Relaxed structures: Cs2TcF6

One point defect at a time was put into Cs2TcF6: F vacancy; F interstitial. The perfect cell has 27 atoms. Its lattice was held, and the atoms relaxed.

A neutral F vacancy in Cs2TcF6 (P-3m1), 27-atom cell, relaxed in r2SCAN:
26
Lattice="6.2445 0 4.9808 -3.1223 5.4079 4.9808 -3.1223 -5.4079 4.9808" pbc="T T T"
Tc -0.006 0.004 0.101
F -0.065 -1.676 3.902
F -1.513 0.79 3.934
Tc -0.031 -0.01 4.902
F 1.532 -0.697 5.843
F 0.155 1.667 5.874
F -1.468 -0.857 5.976
F -3.099 -3.804 6.214
F 4.846 -0.826 6.154
F -1.699 4.634 6.178
Cs 0.06 -3.53 6.357
Cs -3.125 1.78 6.431
Cs 3.192 1.837 6.55
Cs 3.085 -1.847 8.513
Cs -3.163 -1.688 8.472
Cs 0.079 3.531 8.458
F -1.415 0.809 8.847
F 1.384 0.761 8.828
F -0.054 -1.678 8.881
F 1.678 -4.608 8.987
F -4.862 0.826 8.964
F 3.127 3.793 8.957
Tc -0.017 -0.023 9.94
F -1.426 -0.798 11.043
F 1.386 -0.827 11.034
F 0.01 1.622 11.001

A neutral F vacancy in Cs2TcF6 (P-3m1), 27-atom cell, relaxed in PBEsol:
26
Lattice="6.1908 0 5.0122 -3.0954 5.3614 5.0122 -3.0954 -5.3614 5.0122" pbc="T T T"
Tc -0.002 0.009 0.12
F -0.088 -1.689 3.969
F -1.543 0.794 4.015
Tc -0.067 -0.027 4.994
F 1.572 -0.671 5.821
F 0.199 1.688 5.872
F -1.491 -0.862 6.005
F 4.797 -0.821 6.205
F -1.674 4.588 6.221
F -3.059 -3.759 6.264
Cs 0.077 -3.523 6.366
Cs -3.128 1.787 6.477
Cs 3.188 1.824 6.608
Cs 0.091 3.5 8.508
Cs 3.055 -1.834 8.553
Cs -3.156 -1.676 8.554
F -0.054 -1.675 8.916
F -1.412 0.797 8.884
F 1.382 0.756 8.866
F -4.807 0.829 9.041
F 3.095 3.759 9.037
F 1.661 -4.556 9.074
Tc -0.014 -0.029 9.977
F 0.011 1.611 11.038
F -1.419 -0.8 11.086
F 1.388 -0.828 11.072

A neutral F interstitial in Cs2TcF6 (P-3m1), 27-atom cell, relaxed in r2SCAN:
{"group": "R3", "cell": {"a": 10.816, "c": 14.942}, "sites": [["Cs", "9b", 0.0042, 0.6765, 0.5866], ["Cs", "9b", 0.0063, 0.3389, 0.1249], ["F", "3a", 0, 0, 0.5515], ["F", "9b", 0.0011, 0.8586, 0.7578], ["F", "9b", 0.0013, 0.8488, 0.4113], ["F", "9b", 0.0039, 0.1499, 0.9501], ["F", "9b", 0.1491, 0.0023, 0.2717], ["F", "9b", 0.1502, 0.1472, 0.0935], ["F", "9b", 0.1572, 0.4892, 0.3052], ["Tc", "3a", 0, 0, 0.0221], ["Tc", "3a", 0, 0, 0.3429], ["Tc", "3a", 0, 0, 0.6783]]}

A neutral F interstitial in Cs2TcF6 (P-3m1), 27-atom cell, relaxed in PBEsol:
{"group": "R3", "cell": {"a": 10.723, "c": 15.037}, "sites": [["Cs", "9b", 0.0037, 0.6772, 0.5878], ["Cs", "9b", 0.0057, 0.3385, 0.125], ["F", "3a", 0, 0, 0.5527], ["F", "9b", 0.0008, 0.8576, 0.7575], ["F", "9b", 0.0015, 0.8484, 0.4111], ["F", "9b", 0.004, 0.1508, 0.9499], ["F", "9b", 0.1502, 0.0025, 0.2714], ["F", "9b", 0.1512, 0.1482, 0.0925], ["F", "9b", 0.1558, 0.4881, 0.3058], ["Tc", "3a", 0, 0, 0.0215], ["Tc", "3a", 0, 0, 0.3424], ["Tc", "3a", 0, 0, 0.6786]]}
